Relaxed structures: HfZrSi2O8

In HfZrSi2O8, every Zr atom was replaced by Ti, Ge or Sn. Each began in the structure of HfZrSi2O8, and the atoms and the lattice relaxed within its symmetry.

HfGeSi2O8 (I-4m2), held on the lattice of HfZrSi2O8, relaxed in PBEsol (VASP):
{"group": "I-4m2", "cell": {"a": 6.59, "c": 5.973}, "sites": [["Ge", "2a", 0, 0, 0], ["Hf", "2d", 0, 0.5, 0.75], ["O", "8i", 0, 0.1828, 0.6882], ["O", "8i", 0, 0.313, 0.0638], ["Si", "2b", 0, 0, 0.5], ["Si", "2c", 0, 0.5, 0.25]]}
